Relaxed structures: Zr2GaN

Films of Zr2GaN with (11-20) faces were cut to different thicknesses. Each has the bulk's composition, and bare surfaces. Indices refer to the conventional cell of the ordered crystal (R3m). The in-plane lattice was held at the bulk's, and all atoms relaxed.

Zr2GaN (R3m), relaxed in PBEsol:
{"group": "R3m", "cell": {"a": 3.222, "c": 21.052}, "sites": [["Ga", "3a", 0, 0, 0.5607], ["N", "3a", 0, 0, 0.3925], ["Zr", "3a", 0, 0, 0.0001], ["Zr", "3a", 0, 0, 0.7866]]}

The (11-20) surface of Zr2GaN (R3m), 4.8 Å film, relaxed in r2SCAN:
12
Lattice="7.303 -0.0074 0 -1.4414 5.4426 0 0 0 16.2211" pbc="T T F"
Zr 2.124 1.318 6.525
Zr -0.602 2.804 6.538
N 0.017 4.812 6.649
Ga 4.843 0.669 6.741
N 0.727 2.07 8.111
Ga 4.201 2.92 8.111
Zr 1.597 4.255 8.111
Zr 5.772 5.364 8.111
Ga 4.843 0.669 9.48
N 0.017 4.812 9.573
Zr 2.124 1.318 9.696
Zr -0.602 2.804 9.683

The (11-20) surface of Zr2GaN (R3m), 4.8 Å film, relaxed in PBEsol:
12
Lattice="7.2598 -0.0017 0 -1.4287 5.3947 0 0 0 16.2211" pbc="T T F"
Zr 2.114 1.323 6.54
Zr -0.607 2.776 6.568
N 0.025 4.774 6.643
Ga 4.814 0.636 6.749
N 0.743 2.058 8.111
Ga 4.17 2.925 8.111
Zr 1.572 4.21 8.111
Zr 5.76 5.333 8.111
Ga 4.814 0.636 9.472
N 0.025 4.774 9.578
Zr 2.114 1.323 9.681
Zr -0.607 2.776 9.653

The (11-20) surface of Zr2GaN (R3m), 6.4 Å film, relaxed in r2SCAN:
16
Lattice="7.303 -0.0074 0 -1.4414 5.4426 0 0 0 17.8317" pbc="T T F"
Zr 2.148 1.259 6.492
Zr -0.587 2.761 6.484
N 0.08 4.719 6.651
Ga 4.066 3.306 7.233
Ga 4.71 0.905 7.784
N 0.805 1.993 8.052
Zr 1.565 4.138 8.157
Zr 5.875 5.276 8.179
Zr 2.285 1.416 9.674
Zr 6.596 2.554 9.653
N 0.084 4.715 9.779
Ga 3.989 3.626 10.047
Ga 4.786 0.585 10.599
N 0.801 1.997 11.181
Zr 0.133 0.04 11.348
Zr 1.427 3.981 11.34

The (11-20) surface of Zr2GaN (R3m), 6.4 Å film, relaxed in PBEsol:
16
Lattice="7.2598 -0.0017 0 -1.4287 5.3947 0 0 0 17.8317" pbc="T T F"
Zr 2.141 1.254 6.523
Zr -0.582 2.721 6.508
N 0.082 4.673 6.654
Ga 4.043 3.304 7.226
Ga 4.683 0.898 7.798
N 0.797 1.977 8.065
Zr 1.55 4.094 8.165
Zr 5.855 5.239 8.183
Zr 6.569 2.542 9.649
Zr 2.264 1.397 9.666
N 0.083 4.674 9.767
Ga 3.969 3.595 10.034
Ga 4.758 0.607 10.606
N 0.796 1.976 11.178
Zr 0.132 0.024 11.324
Zr 1.427 3.952 11.309

The (11-20) surface of Zr2GaN (R3m), 8.1 Å film, relaxed in r2SCAN:
20
Lattice="7.303 -0.0074 0 -1.4414 5.4426 0 0 0 19.4422" pbc="T T F"
Zr 2.157 1.371 6.492
Zr -0.645 2.821 6.492
N 0.037 4.818 6.592
Ga 4.728 0.863 7.456
Ga 4.114 3.27 7.602
N 0.754 2.093 8.082
Zr 1.486 4.198 8.087
Zr -1.407 5.431 8.087
Zr 2.33 1.54 9.721
Zr 6.501 2.635 9.721
N 0.033 4.81 9.721
Ga 3.666 4.908 9.721
N 0.754 2.093 11.36
Zr 1.486 4.198 11.355
Zr -1.407 5.431 11.355
Ga 4.114 3.27 11.84
Ga 4.728 0.863 11.986
N 0.037 4.818 12.85
Zr 2.157 1.371 12.951
Zr -0.645 2.821 12.951

The (11-20) surface of Zr2GaN (R3m), 8.1 Å film, relaxed in PBEsol:
20
Lattice="7.2598 -0.0017 0 -1.4287 5.3947 0 0 0 19.4422" pbc="T T F"
Zr 2.132 1.367 6.52
Zr -0.64 2.796 6.532
N 0.038 4.782 6.611
Ga 4.739 0.756 7.21
Ga 4.122 3.166 7.826
N 0.744 2.075 8.094
Zr 1.49 4.171 8.104
Zr -1.404 5.377 8.102
Zr 2.288 1.511 9.721
Zr 6.51 2.625 9.721
N 0.023 4.76 9.721
Ga 3.556 5.226 9.721
N 0.744 2.075 11.348
Zr 1.49 4.171 11.338
Zr -1.404 5.377 11.34
Ga 4.122 3.166 11.616
Ga 4.739 0.756 12.232
N 0.038 4.782 12.831
Zr 2.132 1.367 12.923
Zr -0.64 2.796 12.911

The (11-20) surface of Zr2GaN (R3m), 9.7 Å film, relaxed in r2SCAN:
24
Lattice="7.303 -0.0074 0 -1.4414 5.4426 0 0 0 21.0528" pbc="T T F"
Zr 2.146 1.341 6.478
Zr -0.635 2.827 6.488
N 0.028 4.813 6.624
Ga 4.783 0.742 7.121
Ga 4.148 3.141 7.891
N 0.744 2.093 8.034
Zr 1.539 4.237 8.113
Zr 5.84 5.395 8.102
Zr 2.24 1.498 9.658
Zr -0.695 2.673 9.668
N 0.007 4.8 9.727
Ga 4.916 0.259 9.913
Ga 4.195 2.981 11.139
N 0.727 2.079 11.325
Zr 1.52 4.219 11.395
Zr -1.415 5.395 11.385
Zr 2.26 1.515 12.94
Zr 6.56 2.673 12.95
N 0.023 4.814 13.019
Ga 4.868 0.42 13.162
Ga 4.063 3.463 13.931
N 0.749 2.091 14.429
Zr 0.086 0.105 14.565
Zr 1.425 4.062 14.575

The (11-20) surface of Zr2GaN (R3m), 9.7 Å film, relaxed in PBEsol:
24
Lattice="7.2598 -0.0017 0 -1.4287 5.3947 0 0 0 21.0528" pbc="T T F"
Zr 2.132 1.343 6.513
Zr -0.636 2.799 6.539
N 0.031 4.777 6.641
Ga 4.756 0.717 7.124
Ga 4.126 3.116 7.941
N 0.751 2.078 8.059
Zr 1.522 4.197 8.132
Zr 5.817 5.361 8.127
Zr 2.22 1.487 9.668
Zr -0.685 2.652 9.674
N 0.02 4.761 9.733
Ga 4.886 0.256 9.907
Ga 4.171 2.953 11.145
N 0.734 2.064 11.32
Zr 1.505 4.184 11.385
Zr -1.399 5.35 11.379
Zr 2.237 1.499 12.921
Zr 6.531 2.664 12.926
N 0.036 4.776 12.994
Ga 4.84 0.419 13.111
Ga 4.041 3.415 13.929
N 0.745 2.08 14.411
Zr 0.079 0.101 14.514
Zr 1.417 4.04 14.54
